Ti2InB (P63/mmc)

Ti2InB was modelled from Ti2InC (P63/mmc) by replacing C by B.

How was it computed?
The DFT code relaxed the cell in PBEsol, with the DFT code's soft PAW datasets, plane waves to 420 eV, Gaussian smearing of 0.1 eV. A copy was also relaxed with the machine-learned potential MACE-MPA-0 and r2SCAN.

Computing times, on virtual CPUs of a shared Intel Xeon (Granite Rapids) server
Method | k-points | One run
PBEsol | 13×13×3 | 33 s on 1 CPU
r2SCAN | 13×13×3 | 25 s on 1 CPU
MACE-MPA-0 | n/a | under 1 s on 1 CPU
One run is the wall time to compute the 8-atom cell from scratch, at fixed geometry with those k-points, plus any analysis of its bands, orbitals and charges, which differs between methods.

The resistivity is only the part that phonons cause in a perfect, ordered crystal, by the Boltzmann equation with harmonic phonons and no thermal expansion. In tests, half of 39 compounds measured 1.2 to 2 times PBEsol's, in part from their defects. A third measured more, carbides often several times as much, and a few somewhat less. The mean over directions is the inverse of the mean conductivity, and is near a polycrystal's value.

What does the calculation predict?
Method | Formation energy (eV/atom) | Volume per atom (Å³) | Resistivity from phonons at 300 K (mean over directions), in μΩ cm | Bulk modulus (GPa)
PBEsol | −0.408 | 15.80 | 21.8 | 113
MACE-MPA-0 | −0.400 | 15.96 | n/a | 126
r2SCAN | −0.462 | 16.21 | n/a | 111

It has no band gap in PBEsol, and the states at the Fermi level are mainly Ti d.

What is known of its stability?
At 0 K, PBEsol finds no imaginary vibration in a supercell of 144 atoms.

Where are the atoms?
The crystal is hexagonal (P63/mmc). Its primitive cell in extended XYZ format, in Å:
8
Lattice="3.1899 0 0 -1.5949 2.7625 0 0 0 14.3428" pbc="T T T"
B 0 0 7.171
B 0 0 0
Ti 1.595 0.921 8.346
Ti 1.595 0.921 13.168
Ti 0 1.842 1.175
Ti 0 1.842 5.997
In 1.595 0.921 3.586
In 0 1.842 10.757